Tetragonal NaLi2SeCl from first principles

This crystal was modelled from CsLi2SeCl (I4mm) by replacing Cs by Na.

We optimised the atoms and lattice with plane-wave HSE06 in VASP, keeping the symmetry. For comparison we relaxed it with r2SCAN (VASP), the machine-learned potential PET-OMAD-S and SCAN+rVV10 (VASP).

Computing times, on virtual CPUs of a shared Intel Xeon server
Method | k-points | One run
HSE06 (VASP) | 5×5×5 | 5.2 min on 2 CPUs
r2SCAN (VASP) | 7×7×7 | 1.9 min on 1 CPU
SCAN+rVV10 (VASP) | 7×7×7 | 2.5 min on 1 CPU
LAK (VASP) | 7×7×7 | 3.4 min on 1 CPU
RS-DDH (VASP) | 4×4×4 | 4.3 min on 1 CPU
HSE06+BSE (VASP) | 7×7×7 | 26 min on 16 CPUs
PET-OMAD-S | n/a | under 1 s on 1 CPU
One run is the wall time to compute the 5-atom cell from scratch, at fixed geometry with those k-points, plus any analysis of its bands, orbitals and charges, which differs between methods. One run of RS-DDH (VASP) leaves out the run for its permittivity. Semilocal runs correct the energies, forces and stresses of HSE06 (VASP) for a coarse k-mesh, and a single run's time leaves them out. The time of a method with +BSE in its name includes its semilocal bands and screening, but not the run whose gap it borrows.

A machine-learned potential finds that this structure, once disturbed, distorts and gains at least 37 meV per atom. SCAN+rVV10 is the meta-GGA SCAN with nonlocal correlation for dispersion forces. SCAN+rVV10 typically makes a semiconductor's gap 0.8 eV too narrow.

The crystal is tetragonal (I4mm). Its primitive cell in extended XYZ format, in Å:
5
Lattice="0 -4.0743 0 -4.0743 0 0 2.0371 -2.0371 -7.033" pbc="T T T"
Li -2.037 -4.074 -3.816
Li 0 -2.037 -3.816
Cl -2.037 -2.037 -2.564
Se 0 -4.074 -5.305
Na -2.037 -2.037 -6.342

Property | HSE06 | r2SCAN | PET-OMAD-S | SCAN+rVV10
Band gap (eV) | 3.45 | 3.04 | n/a | 2.86
Formation energy (eV/atom) | −1.487 | −1.574 | −1.376 | −1.574
Volume per atom (Å³) | 23.35 | 22.50 | 21.99 | 21.56
Harmonic-mean electron mass (m_e) | n/a | 0.433 | n/a | 0.428
Harmonic-mean hole mass (m_e) | n/a | 1.09 | n/a | 1.05
Highest TO phonon at Γ (cm⁻¹) | n/a | n/a | 410 | n/a

In HSE06 the gap is indirect; the conduction edge is mainly Na s, Se s and Cl s. The hybrid RS-DDH in the program VASP disagrees on the band gap, giving 4.60 eV. Excitons were added by the Bethe-Salpeter equation (HSE06+BSE, in VASP), on r2SCAN bands moved rigidly to the gap of HSE06. In tests, such excitons' binding energies lay 10 to 90% above those of published calculations. The ions are held still. In a polar crystal their screening weakens the real binding, at times severalfold if it is well under 1 eV. The equation's k-mesh and limited bands can put its refractive index 5% off, or 10% near the absorption edge. HSE06's gap is often 1 to 3 eV too narrow in a wide-gap crystal, and about 1 eV in a thin film, which puts the excitons too low by as much, and an index up to 15% too high. In HSE06+BSE, the lowest direct exciton's binding energy is 0.71 eV, the lowest bright exciton's energy is 2.96 eV and the mean refractive index at 589 nm is 2.04. The binding energy counts from the smallest direct gap, and that exciton is bright.

At 0 K, PBEsol in the program Quantum ESPRESSO finds it unstable against strain.